Crystal record: CuAl2Ru2 (P2/c)

This crystal was built from CuAl4 (C2/m; itself made from Al by substitution) by making a 2 + 2 superlattice of Al and Ru (010) planes ({110} on the underlying cubic axes).

How was it computed?
We optimised the atoms and lattice with plane-wave r2SCAN in VASP, keeping the symmetry. For comparison we relaxed it with PBEsol (VASP) and the machine-learned potential PET-OMAD-S.

Computing times, on virtual CPUs of a shared Intel Xeon server
Method | k-points | One run
r2SCAN (VASP) | 6×5×4 | not given
r2SCAN (GPAW) | 6×5×4 | 9.3 min on 8 CPUs
PBEsol (VASP) | 6×5×4 | not given
OFR2 (VASP) | 6×5×4 | not given
PET-OMAD-S | n/a | under 1 s on 1 CPU
PBEsol+DMFT (w2dynamics) | 6×6×4 | not given
One run is the wall time to compute the 20-atom cell from scratch, at fixed geometry with those k-points, plus any analysis of its bands, orbitals and charges, which differs between methods. DMFT's k-points and times are for primitive cells, which can have fewer atoms, and one run covers its bands and all the iterations of its loop.

The density of states is a broadened average over interpolated bands, and can be 20% or more from the value at the Fermi level itself.

Where are the atoms?
The crystal is monoclinic (P2/c). Its primitive cell in POSCAR format:
CuAl2Ru2
1.0
0 0 -5.3374
1.5699 -6.4097 0
-7.8521 -0.115 0
Ru Al Cu
8 8 4
Direct
0.0146 0.7969 0.3843
0.7354 0.2969 0.8843
0.0193 0.6004 0.8188
0.7307 0.1004 0.3188
0.0193 0.3996 0.1812
0.7307 0.8996 0.6812
0.0146 0.2031 0.6157
0.7354 0.7031 0.1157
0.2543 0.2916 0.9032
0.4957 0.7916 0.4032
0.228 0.1097 0.3013
0.522 0.6097 0.8013
0.228 0.8903 0.6987
0.522 0.3903 0.1987
0.2543 0.7084 0.0968
0.4957 0.2084 0.5968
0.9867 0 0
0.2463 0.5 0.5
0.5037 0 0
0.7633 0.5 0.5

What is known of its stability?
At 0 K, PET-OMAD-S finds no imaginary vibration in a supercell of 80 atoms.

What does the calculation predict?
Property | r2SCAN | PBEsol | PET-OMAD-S
Formation energy (eV/atom) | −0.255 | −0.212 | −0.217
Volume per atom (Å³) | 13.48 | 13.36 | 13.27
Bulk modulus (GPa) | n/a | n/a | 180
Density of states within 0.4 eV of E_F (states/eV per atom) | 0.61 | 0.66 | n/a

It has no band gap in r2SCAN, and the states at the Fermi level are mainly Ru d. Dynamical mean-field theory (PBEsol+DMFT in w2dynamics; U = 4.7 eV and J = 0.62 eV on Ru d) describes the paramagnet at 600 K. Such results depend on U and J. The paramagnet is a Fermi liquid. It has a mass enhancement of 1.2 and no large unscreened d moment.